Relaxed structures: RuIr

In RuIr, every Ir atom was replaced by Al, Si or Ni. Each began in the structure of RuIr, and the atoms and the lattice relaxed within its symmetry.

RuAl (P4/mmm), held on the lattice of RuIr, relaxed in PBEsol (our DFT code):
{"group": "P4/mmm", "cell": {"a": 2.681, "c": 3.804}, "sites": [["Al", "1a", 0, 0, 0], ["Ru", "1d", 0.5, 0.5, 0.5]]}

RuAl (P4/mmm), held on the lattice of RuIr, relaxed in PBE (VASP):
{"group": "P4/mmm", "cell": {"a": 2.708, "c": 3.842}, "sites": [["Al", "1a", 0, 0, 0], ["Ru", "1d", 0.5, 0.5, 0.5]]}

RuAl (P4/mmm), held on the lattice of RuIr, relaxed in r2SCAN (our DFT code):
{"group": "P4/mmm", "cell": {"a": 2.692, "c": 3.822}, "sites": [["Al", "1a", 0, 0, 0], ["Ru", "1d", 0.5, 0.5, 0.5]]}
